Magnetic moments of LiRh3Ni2O8 (Cm)

The starting structure is that of LiRh3Fe2O8 (R3m), with Fe replaced by Ni.

Method
VASP relaxed the atoms and the lattice in PBE+U, with PBE PAW potentials (Li_sv, O, Ni_pv, Rh_pv), a 520 eV cutoff, Gaussian smearing of 0.05 eV, U = 6.2 eV on Ni d and 5×5×5 k-points along the computed cell's own vectors. r2SCAN was run once at that geometry, with no U, from the same starting spins. The spins are collinear and spin–orbit coupling is left out, so no moment has an orbital part. An atom's moment is the part within a sphere round it, so the atoms' moments needn't add up to the cell's. In a test, such moments on V to Ni lay typically 0.2 to 0.4 μB from measured ordered moments. In a test, a search of spin orders like the one below ended with antiparallel spins for three in four known antiferromagnets, and with parallel ones for seven in eight ferromagnets.

Computing times, on virtual CPUs of a shared Intel Xeon server
Method | k-points | Work | Runs | Total CPU time
PBE+U (VASP) | 5×5×5 | 1 cell of 14 atoms, relaxed | 42 | 26 h
r2SCAN (VASP) | 5×5×5 | 1 cell of 14 atoms, fixed geometry | 1 | 1.9 h
A total includes any relaxation, mostly from another method's geometry, and further runs for band edges, spin states, other properties or references, whose cells and meshes can differ.

In a metal, r2SCAN tends to overstate moments. The PBE+U formation energy is against the pure elements, each relaxed by the same method but with no U on Ni. It includes the fitted corrections of Wang et al. (2021) that the Materials Project uses: −0.687 eV for each O and −2.541 eV for each Ni. In a test on known compounds, such values lay typically 0.05 eV per atom from measured enthalpies, and over 0.18 in one case of ten. It doesn't show whether the crystal is stable against other compounds.

Results
Net spin moment of the 14-atom cell: PBE+U gives 0.02 μB, r2SCAN gives 0.01 μB
Formation energy: PBE+U gives −1.335 eV/atom
Volume: PBE+U gives 11.03 Å³ per atom

In PBE+U the state given has antiparallel spins that cancel, and no gap or one of under 0.1 eV. Its spins started with sizes of 3 μB on Ni. The crystal was first relaxed from a start with parallel spins, and two other patterns of signs were then tried at that geometry. The lower lay 57 meV per atom of Ni below the first state, so it was relaxed in its turn and was taken further. The first had parallel spins, with a net moment of 4.18 μB for this cell. An order that wasn't tried may lie lower. While the symmetry was kept, the lowest of these states had partly filled d levels and no gap. So it was relaxed again with no symmetry, which lets the d orbitals fill otherwise. That lowered it by 45 meV per atom, and gave the structure and values here. The orders weren't compared again. Any distortions of under 0.02 Å were then averaged out. The crystal started in the space group R3m and ended in Cm. That change may belong to this one state at 0 K, and need not be seen in a sample.

Structure
The crystal is monoclinic (Cm). Its 14-atom cell in fractional coordinates:
a, b, c = 5.944, 5.947, 5.944 Å; α, β, γ = 61.43°, 62.45°, 61.43°
Li 0.2464 0.2432 0.248
O 0.3832 0.3902 0.3848
O 0.3781 0.3735 0.8428
O 0.8412 0.3735 0.3797
O 0.3724 0.8408 0.374
O 0.869 0.8625 0.8707
O 0.855 0.8695 0.4122
O 0.4106 0.8695 0.8566
O 0.8675 0.4037 0.8692
Ni 0.6226 0.6205 0.6242
Ni 0.0124 0.999 0.014
Rh 0.6248 0.6236 0.1286
Rh 0.127 0.6236 0.6264
Rh 0.6245 0.1291 0.6262

Spin moments in μB, in the same order of atoms:
PBE+U: 0.00 0.00 0.01 0.01 0.07 −0.02 0.00 0.01 0.01 1.75 −1.79 0.09 0.07 −0.16
r2SCAN: 0.00 0.00 −0.05 −0.05 −0.13 0.08 0.07 0.07 0.02 −1.52 1.67 −0.17 −0.16 0.15